Relaxed structures: Sn2S2SeTe

The amount of Bi in strained Sn2S2SeTe was varied, by putting it in place of one Sn atom (next to 3 Se and 3 Te) in cells of 24 and 12 atoms. In each cell the atoms and the lattice normal to the strained plane relaxed.

Sn2S2SeTe (P3m1), under -0.75% of biaxial strain in the (0001) plane (on the ordered crystal's own axes), relaxed in PBEsol+D3(BJ) (VASP):
{"group": "P3m1", "cell": {"a": 3.764, "c": 11.652}, "sites": [["S", "1a", 0, 0, 0.49], ["S", "1c", "2/3", "1/3", 0.2428], ["Se", "1a", 0, 0, 0.0304], ["Sn", "1b", "1/3", "2/3", 0.3655], ["Sn", "1c", "2/3", "1/3", 0.8931], ["Te", "1b", "1/3", "2/3", 0.7282]]}

Sn2S2SeTe (P3m1), under -0.75% of biaxial strain in the (0001) plane (on the ordered crystal's own axes), relaxed in revPBE+D3(BJ) (CP2K):
{"group": "P3m1", "cell": {"a": 3.764, "c": 11.877}, "sites": [["S", "1a", 0, 0, 0.4896], ["S", "1c", "2/3", "1/3", 0.2429], ["Se", "1a", 0, 0, 0.0297], ["Sn", "1b", "1/3", "2/3", 0.3654], ["Sn", "1c", "2/3", "1/3", 0.8936], ["Te", "1b", "1/3", "2/3", 0.7289]]}

Bi substituting for Sn (next to 3 Se and 3 Te) in Sn2S2SeTe (P3m1), under -0.75% of biaxial strain in the (0001) plane (on the ordered crystal's own axes), 12.5% Bi, relaxed in PBE+D3(BJ) (GPAW):
{"group": "P3m1", "cell": {"a": 7.529, "c": 12.368}, "sites": [["Bi", "1a", 0, 0, 0.8998], ["S", "1a", 0, 0, 0.2497], ["S", "1c", "2/3", "1/3", 0.4842], ["S", "3d", 0.0004, 0.5002, 0.25], ["S", "3d", 0.1671, 0.3341, 0.4849], ["Se", "1c", "2/3", "1/3", 0.0216], ["Se", "3d", 0.1765, 0.353, 0.0285], ["Sn", "1b", "1/3", "2/3", 0.3666], ["Sn", "3d", 0.0006, 0.5003, 0.8916], ["Sn", "3d", 0.3334, 0.1667, 0.3667], ["Te", "1b", "1/3", "2/3", 0.7315], ["Te", "3d", 0.3395, 0.1698, 0.7271]]}

Bi substituting for Sn (next to 3 Se and 3 Te) in Sn2S2SeTe (P3m1), under -0.75% of biaxial strain in the (0001) plane (on the ordered crystal's own axes), 12.5% Bi, relaxed in PBEsol+D3(BJ) (VASP):
{"group": "P3m1", "cell": {"a": 7.529, "c": 11.78}, "sites": [["Bi", "1a", 0, 0, 0.8968], ["S", "1a", 0, 0, 0.2438], ["S", "1c", "2/3", "1/3", 0.4869], ["S", "3d", 0.0006, 0.5003, 0.2439], ["S", "3d", 0.1672, 0.3344, 0.4886], ["Se", "1c", "2/3", "1/3", 0.0291], ["Se", "3d", 0.1753, 0.3506, 0.0349], ["Sn", "1b", "1/3", "2/3", 0.3652], ["Sn", "3d", 0.0008, 0.5004, 0.8941], ["Sn", "3d", 0.3332, 0.1666, 0.3652], ["Te", "1b", "1/3", "2/3", 0.729], ["Te", "3d", 0.3444, 0.1722, 0.723]]}

Bi substituting for Sn (next to 3 Se and 3 Te) in Sn2S2SeTe (P3m1), under -0.75% of biaxial strain in the (0001) plane (on the ordered crystal's own axes), 12.5% Bi, relaxed in revPBE+D3(BJ) (CP2K):
{"group": "P3m1", "cell": {"a": 7.529, "c": 12.012}, "sites": [["Bi", "1a", 0, 0, 0.8969], ["S", "1a", 0, 0, 0.2438], ["S", "1c", "2/3", "1/3", 0.4866], ["S", "3d", 0.0007, 0.5004, 0.2441], ["S", "3d", 0.1672, 0.3343, 0.4881], ["Se", "1c", "2/3", "1/3", 0.0289], ["Se", "3d", 0.1738, 0.3476, 0.0342], ["Sn", "1b", "1/3", "2/3", 0.3652], ["Sn", "3d", 0.0005, 0.5002, 0.8949], ["Sn", "3d", 0.3333, 0.1666, 0.365], ["Te", "1b", "1/3", "2/3", 0.7293], ["Te", "3d", 0.3421, 0.1711, 0.7234]]}

Bi substituting for Sn (next to 3 Se and 3 Te) in Sn2S2SeTe (P3m1), under -0.75% of biaxial strain in the (0001) plane (on the ordered crystal's own axes), 25% Bi, relaxed in PBE+D3(BJ) (GPAW):
12
Lattice="-3.7643 0 0 1.8821 3.26 0 0 0 -24.9242" pbc="T T T"
Sn -1.882 1.087 -23.548
Te 0 2.173 -21.606
S 0 0 -18.601
Sn 0 2.173 -17.14
S -1.882 1.087 -15.698
Se 0 0 -13.02
Bi -1.882 1.087 -11.236
Te 0 2.173 -8.927
S 0 0 -5.887
Sn 0 2.173 -4.433
S -1.882 1.087 -2.985
Se 0 0 -0.235

Bi substituting for Sn (next to 3 Se and 3 Te) in Sn2S2SeTe (P3m1), under -0.75% of biaxial strain in the (0001) plane (on the ordered crystal's own axes), 25% Bi, relaxed in PBEsol+D3(BJ) (VASP):
12
Lattice="-3.7643 0 0 1.8821 3.26 0 0 0 -23.7414" pbc="T T T"
Sn -1.882 1.087 -22.45
Te 0 2.173 -20.534
S 0 0 -17.768
Sn 0 2.173 -16.315
S -1.882 1.087 -14.89
Se 0 0 -12.456
Bi -1.882 1.087 -10.68
Te 0 2.173 -8.445
S 0 0 -5.662
Sn 0 2.173 -4.218
S -1.882 1.087 -2.786
Se 0 0 -0.308

Bi substituting for Sn (next to 3 Se and 3 Te) in Sn2S2SeTe (P3m1), under -0.75% of biaxial strain in the (0001) plane (on the ordered crystal's own axes), 25% Bi, relaxed in revPBE+D3(BJ) (CP2K):
12
Lattice="-3.7643 0 0 1.8821 3.26 0 0 0 -24.189" pbc="T T T"
Sn -1.882 1.087 -22.879
Te 0 2.173 -20.93
S 0 0 -18.095
Sn 0 2.173 -16.618
S -1.882 1.087 -15.169
Se 0 0 -12.668
Bi -1.882 1.087 -10.883
Te 0 2.173 -8.627
S 0 0 -5.768
Sn 0 2.173 -4.3
S -1.882 1.087 -2.844
Se 0 0 -0.306
